Relaxed structures: Nb2Si3C5

Biaxial strain was applied to Nb2Si3C5 in the (001) plane. Positive strain is tensile. Indices refer to the conventional cell of the ordered crystal (I-4m2). The atoms and the rest of the lattice relaxed, so that the only stress is the imposed one.

Nb2Si3C5 (I-4m2), -1.2% biaxial strain in the (001) plane, relaxed in r2SCAN (VASP):
{"group": "I-4m2", "cell": {"a": 3.157, "c": 23.484}, "sites": [["C", "2a", 0, 0, 0], ["C", "4e", 0, 0, 0.2045], ["C", "4e", 0, 0, 0.3863], ["Nb", "4f", 0, 0.5, 0.5551], ["Si", "2d", 0, 0.5, 0.75], ["Si", "4f", 0, 0.5, 0.1581]]}

Nb2Si3C5 (I-4m2), -1.2% biaxial strain in the (001) plane, relaxed in PBEsol (VASP):
{"group": "I-4m2", "cell": {"a": 3.147, "c": 23.437}, "sites": [["C", "2b", 0, 0, 0.5], ["C", "4e", 0, 0, 0.1131], ["C", "4e", 0, 0, 0.2957], ["Nb", "4f", 0, 0.5, 0.0551], ["Si", "2c", 0, 0.5, 0.25], ["Si", "4f", 0, 0.5, 0.6577]]}

Nb2Si3C5 (I-4m2), -2.4% biaxial strain in the (001) plane, relaxed in r2SCAN (VASP):
{"group": "I-4m2", "cell": {"a": 3.118, "c": 23.716}, "sites": [["C", "2b", 0, 0, 0.5], ["C", "4e", 0, 0, 0.114], ["C", "4e", 0, 0, 0.2954], ["Nb", "4f", 0, 0.5, 0.0552], ["Si", "2c", 0, 0.5, 0.25], ["Si", "4f", 0, 0.5, 0.6584]]}

Nb2Si3C5 (I-4m2), -2.4% biaxial strain in the (001) plane, relaxed in PBEsol (VASP):
{"group": "I-4m2", "cell": {"a": 3.109, "c": 23.685}, "sites": [["C", "2a", 0, 0, 0], ["C", "4e", 0, 0, 0.2043], ["C", "4e", 0, 0, 0.3867], ["Nb", "4f", 0, 0.5, 0.5552], ["Si", "2d", 0, 0.5, 0.75], ["Si", "4f", 0, 0.5, 0.1579]]}

Nb2Si3C5 (I-4m2), -3.6% biaxial strain in the (001) plane, relaxed in r2SCAN (VASP):
{"group": "I-4m2", "cell": {"a": 3.08, "c": 23.944}, "sites": [["C", "2b", 0, 0, 0.5], ["C", "4e", 0, 0, 0.1142], ["C", "4e", 0, 0, 0.2954], ["Nb", "4f", 0, 0.5, 0.0553], ["Si", "2c", 0, 0.5, 0.25], ["Si", "4f", 0, 0.5, 0.6586]]}

Nb2Si3C5 (I-4m2), -3.6% biaxial strain in the (001) plane, relaxed in PBEsol (VASP):
{"group": "I-4m2", "cell": {"a": 3.071, "c": 23.926}, "sites": [["C", "2b", 0, 0, 0.5], ["C", "4e", 0, 0, 0.1135], ["C", "4e", 0, 0, 0.2956], ["Nb", "4f", 0, 0.5, 0.0553], ["Si", "2c", 0, 0.5, 0.25], ["Si", "4f", 0, 0.5, 0.6582]]}

Nb2Si3C5 (I-4m2), -3.6% biaxial strain in the (001) plane, other dimensions held, relaxed in r2SCAN (VASP):
{"group": "I-4m2", "cell": {"a": 3.08, "c": 23.251}, "sites": [["C", "2b", 0, 0, 0.5], ["C", "4e", 0, 0, 0.1145], ["C", "4e", 0, 0, 0.2953], ["Nb", "4f", 0, 0.5, 0.0556], ["Si", "2c", 0, 0.5, 0.25], ["Si", "4f", 0, 0.5, 0.6587]]}

Nb2Si3C5 (I-4m2), -3.6% biaxial strain in the (001) plane, other dimensions held, relaxed in PBEsol (VASP):
{"group": "I-4m2", "cell": {"a": 3.071, "c": 23.186}, "sites": [["C", "2b", 0, 0, 0.5], ["C", "4e", 0, 0, 0.1138], ["C", "4e", 0, 0, 0.2955], ["Nb", "4f", 0, 0.5, 0.0556], ["Si", "2c", 0, 0.5, 0.25], ["Si", "4f", 0, 0.5, 0.6583]]}
